Relaxed structures: Cd3Zn3S5Se

One point defect at a time was put into Cd3Zn3S5Se: S vacancy (site 3 of 5); Zn vacancy (site 3 of 3); Cd vacancy (site 1 of 3). The perfect cell has 36 atoms. Its lattice was held, and the atoms relaxed.

A neutral S vacancy (site 3 of 5) in Cd3Zn3S5Se (P3m1), 36-atom cell, relaxed in PBEsol (VASP):
35
Lattice="0 6.8887 0 -5.9658 -3.4444 0 0 0 19.6828" pbc="T T T"
Se -1.964 3.43 2.444
Se -3.97 -0.022 2.524
Se -5.944 3.449 2.524
Zn -3.946 2.289 3.355
Zn -0.012 2.303 3.393
Zn -1.967 5.718 3.355
S -2.005 -1.117 5.663
S -4.012 2.294 5.663
S -0.046 2.323 5.691
Cd -3.999 -2.284 6.625
Cd -2.031 1.174 6.716
Cd -0.043 4.616 6.716
S -4.083 -2.235 9.134
S -2.101 1.232 9.237
S -0.129 4.648 9.237
Zn -4.09 0.031 9.906
Zn -0.083 0.082 9.906
Zn -2.164 3.546 10.009
S -4.111 -0.077 12.207
S -0.001 0.154 12.207
S -2.314 3.632 12.357
Cd -2.124 1.212 12.928
Cd -0.123 4.678 12.928
Cd -4.249 -2.139 13.837
S -5.907 1.095 15.525
S -1.914 1.123 15.525
Zn -5.607 -1.355 15.952
Zn -3.915 1.687 16.431
Zn -1.43 5.991 16.431
S -5.785 -1.253 18.374
S -3.883 2.25 18.621
S -1.901 5.682 18.621
Cd -1.767 3.316 19.47
Cd -3.939 -0.076 19.598
Cd -5.881 3.449 19.598

A neutral Zn vacancy (site 3 of 3) in Cd3Zn3S5Se (P3m1), 36-atom cell, spin-polarized, relaxed in PBEsol (VASP):
{"group": "P31m", "cell": {"a": 6.889, "c": 19.683}, "sites": [["Cd", "1a", 0, 0, 0.9952], ["Cd", "2b", "1/3", "2/3", 0.9963], ["Cd", "3c", 0, 0.6653, 0.343], ["Cd", "3c", 0, 0.6831, 0.664], ["S", "1a", 0, 0, 0.6054], ["S", "2b", "1/3", "2/3", 0.6209], ["S", "3c", 0, 0.331, 0.2902], ["S", "3c", 0, 0.3342, 0.9464], ["S", "3c", 0, 0.6437, 0.468], ["S", "3c", 0, 0.668, 0.7937], ["Se", "1a", 0, 0, 0.1292], ["Se", "2b", "1/3", "2/3", 0.1301], ["Zn", "2b", "1/3", "2/3", 0.502], ["Zn", "3c", 0, 0.3326, 0.1738], ["Zn", "3c", 0, 0.3337, 0.8279]]}

A neutral Cd vacancy (site 1 of 3) in Cd3Zn3S5Se (P3m1), 36-atom cell, spin-polarized, relaxed in PBEsol (VASP):
{"group": "P31m", "cell": {"a": 6.889, "c": 19.683}, "sites": [["Cd", "1a", 0, 0, 0.6653], ["Cd", "2b", "1/3", "2/3", 0.3326], ["Cd", "2b", "1/3", "2/3", 0.6648], ["Cd", "3c", 0, 0.3342, 0.9988], ["S", "1a", 0, 0, 0.4612], ["S", "1a", 0, 0, 0.7945], ["S", "2b", "1/3", "2/3", 0.4632], ["S", "2b", "1/3", "2/3", 0.7942], ["S", "3c", 0, 0.3329, 0.6157], ["S", "3c", 0, 0.6672, 0.9481], ["S", "3c", 0, 0.6962, 0.2941], ["Se", "3c", 0, 0.3347, 0.1326], ["Zn", "3c", 0, 0.3253, 0.4951], ["Zn", "3c", 0, 0.6666, 0.8298], ["Zn", "3c", 0, 0.668, 0.1796]]}
